Relaxed structures: AlN

Shear strain was applied to AlN between [001] and [110]. The strain is the decrease of the right angle between them, in hundredths of a radian. Only the atoms relaxed in the strained cells.

AlN (Fm-3m), +1.2% shear strain between [001] and [110], relaxed in PBEsol (VASP):
{"group": "C2/m", "cell": {"a": 4.926, "b": 2.86, "c": 2.86, "beta": 124.81}, "sites": [["Al", "2a", 0, 0, 0], ["N", "2d", 0, 0.5, 0.5]]}

AlN (Fm-3m), +2.4% shear strain between [001] and [110], relaxed in PBEsol (VASP):
{"group": "C2/m", "cell": {"a": 4.898, "b": 2.86, "c": 2.86, "beta": 124.35}, "sites": [["Al", "2a", 0, 0, 0], ["N", "2d", 0, 0.5, 0.5]]}

AlN (Fm-3m), +3.6% shear strain between [001] and [110], relaxed in PBEsol (VASP):
{"group": "C2/m", "cell": {"a": 4.87, "b": 2.86, "c": 2.861, "beta": 123.88}, "sites": [["Al", "2a", 0, 0, 0], ["N", "2d", 0, 0.5, 0.5]]}
